Relaxed structures: TiMoSi2

Biaxial strain was applied to TiMoSi2 in the (001) plane. Positive strain is tensile. Indices refer to the conventional cell of the ordered crystal (Pmm2). The atoms and the rest of the lattice relaxed, so that the only stress is the imposed one.

TiMoSi2 (Pmm2), relaxed in r2SCAN (VASP):
{"group": "Pmm2", "cell": {"a": 3.119, "b": 4.001, "c": 4.65}, "sites": [["Mo", "1c", 0.5, 0, 0.4832], ["Si", "1b", 0, 0.5, 0.6128], ["Si", "1d", 0.5, 0.5, 0.1228], ["Ti", "1a", 0, 0, 0.9843]]}

TiMoSi2 (Pmm2), -1.5% biaxial strain in the (001) plane, relaxed in r2SCAN (VASP):
{"group": "Pmm2", "cell": {"a": 3.07, "b": 3.943, "c": 4.745}, "sites": [["Mo", "1c", 0.5, 0, 0.4795], ["Si", "1b", 0, 0.5, 0.6168], ["Si", "1d", 0.5, 0.5, 0.1265], ["Ti", "1a", 0, 0, 0.9801]]}

TiMoSi2 (Pmm2), -1.5% biaxial strain in the (001) plane, relaxed in LDA (VASP):
{"group": "Pmm2", "cell": {"a": 3.024, "b": 3.909, "c": 4.712}, "sites": [["Mo", "1c", 0.5, 0, 0.4787], ["Si", "1b", 0, 0.5, 0.6206], ["Si", "1d", 0.5, 0.5, 0.1243], ["Ti", "1a", 0, 0, 0.9795]]}

TiMoSi2 (Pmm2), -0.75% biaxial strain in the (001) plane, relaxed in r2SCAN (VASP):
{"group": "Pmm2", "cell": {"a": 3.093, "b": 3.973, "c": 4.695}, "sites": [["Mo", "1c", 0.5, 0, 0.4814], ["Si", "1b", 0, 0.5, 0.6145], ["Si", "1d", 0.5, 0.5, 0.1249], ["Ti", "1a", 0, 0, 0.9821]]}

TiMoSi2 (Pmm2), -0.75% biaxial strain in the (001) plane, relaxed in LDA (VASP):
{"group": "Pmm2", "cell": {"a": 3.047, "b": 3.938, "c": 4.661}, "sites": [["Mo", "1c", 0.5, 0, 0.4808], ["Si", "1b", 0, 0.5, 0.6181], ["Si", "1d", 0.5, 0.5, 0.1225], ["Ti", "1a", 0, 0, 0.9816]]}

TiMoSi2 (Pmm2), +0.75% biaxial strain in the (001) plane, relaxed in r2SCAN (VASP):
{"group": "Pmm2", "cell": {"a": 3.14, "b": 4.033, "c": 4.613}, "sites": [["Mo", "1c", 0.5, 0, 0.4845], ["Si", "1b", 0, 0.5, 0.6113], ["Si", "1d", 0.5, 0.5, 0.1214], ["Ti", "1a", 0, 0, 0.9858]]}

TiMoSi2 (Pmm2), +0.75% biaxial strain in the (001) plane, relaxed in LDA (VASP):
{"group": "Pmm2", "cell": {"a": 3.093, "b": 3.998, "c": 4.577}, "sites": [["Mo", "1c", 0.5, 0, 0.484], ["Si", "1b", 0, 0.5, 0.6145], ["Si", "1d", 0.5, 0.5, 0.1194], ["Ti", "1a", 0, 0, 0.9851]]}

TiMoSi2 (Pmm2), +1.5% biaxial strain in the (001) plane, relaxed in r2SCAN (VASP):
{"group": "Pmm2", "cell": {"a": 3.163, "b": 4.063, "c": 4.578}, "sites": [["Mo", "1c", 0.5, 0, 0.4859], ["Si", "1b", 0, 0.5, 0.61], ["Si", "1d", 0.5, 0.5, 0.1199], ["Ti", "1a", 0, 0, 0.9873]]}

TiMoSi2 (Pmm2), +1.5% biaxial strain in the (001) plane, relaxed in LDA (VASP):
{"group": "Pmm2", "cell": {"a": 3.116, "b": 4.028, "c": 4.539}, "sites": [["Mo", "1c", 0.5, 0, 0.4855], ["Si", "1b", 0, 0.5, 0.6131], ["Si", "1d", 0.5, 0.5, 0.1175], ["Ti", "1a", 0, 0, 0.9868]]}

TiMoSi2 (Pmm2), +1.5% biaxial strain in the (001) plane, other dimensions held, relaxed in r2SCAN (VASP):
{"group": "Pmm2", "cell": {"a": 3.163, "b": 4.063, "c": 4.653}, "sites": [["Mo", "1c", 0.5, 0, 0.4825], ["Si", "1b", 0, 0.5, 0.6115], ["Si", "1d", 0.5, 0.5, 0.1255], ["Ti", "1a", 0, 0, 0.9835]]}

TiMoSi2 (Pmm2), +1.5% biaxial strain in the (001) plane, other dimensions held, relaxed in LDA (VASP):
{"group": "Pmm2", "cell": {"a": 3.116, "b": 4.028, "c": 4.614}, "sites": [["Mo", "1c", 0.5, 0, 0.4826], ["Si", "1b", 0, 0.5, 0.6147], ["Si", "1d", 0.5, 0.5, 0.1222], ["Ti", "1a", 0, 0, 0.9835]]}
